Relaxed structures: Al2CS

A uniaxial stress strained Al2CS along [11-20]. Positive strain is tensile. Indices refer to the conventional cell of the ordered crystal (R3m). The atoms and the rest of the lattice relaxed, so that the only stress is the imposed one.

Al2CS (R3m), relaxed in LDA (GPAW):
{"group": "R3m", "cell": {"a": 3.409, "c": 17.872}, "sites": [["Al", "3a", 0, 0, 0.0196], ["Al", "3a", 0, 0, 0.4789], ["C", "3a", 0, 0, 0.3732], ["S", "3a", 0, 0, 0.8782]]}

Al2CS (R3m), -1% uniaxial strain along [11-20], relaxed in LDA (GPAW):
{"group": "Cm", "cell": {"a": 5.924, "b": 3.375, "c": 6.293, "beta": 108.58}, "sites": [["Al", "2a", 0.0203, 0, 0.0586], ["Al", "2a", 0.4789, 0, 0.4365], ["C", "2a", 0.373, 0, 0.1199], ["S", "2a", 0.3777, 0.5, 0.6349]]}

Al2CS (R3m), +1% uniaxial strain along [11-20], relaxed in LDA (GPAW):
{"group": "Cm", "cell": {"a": 5.886, "b": 3.443, "c": 6.254, "beta": 107.98}, "sites": [["Al", "2a", 0.021, 0.5, 0.5628], ["Al", "2a", 0.4811, 0.5, 0.9411], ["C", "2a", 0.1266, 0.5, 0.8806], ["S", "2a", 0.1212, 0, 0.3655]]}

Al2CS (R3m), +2% uniaxial strain along [11-20], relaxed in LDA (GPAW):
{"group": "Cm", "cell": {"a": 5.867, "b": 3.477, "c": 6.233, "beta": 107.65}, "sites": [["Al", "2a", 0.0209, 0.5, 0.5625], ["Al", "2a", 0.4819, 0.5, 0.941], ["C", "2a", 0.1266, 0.5, 0.8808], ["S", "2a", 0.1207, 0, 0.3657]]}

Al2CS (R3m), +2% uniaxial strain along [11-20], other dimensions held, relaxed in LDA (GPAW):
{"group": "Cm", "cell": {"a": 5.905, "b": 3.477, "c": 6.274, "beta": 108.28}, "sites": [["Al", "2a", 0.0206, 0.5, 0.5625], ["Al", "2a", 0.4823, 0.5, 0.9406], ["C", "2a", 0.1272, 0.5, 0.8804], ["S", "2a", 0.1199, 0, 0.3665]]}
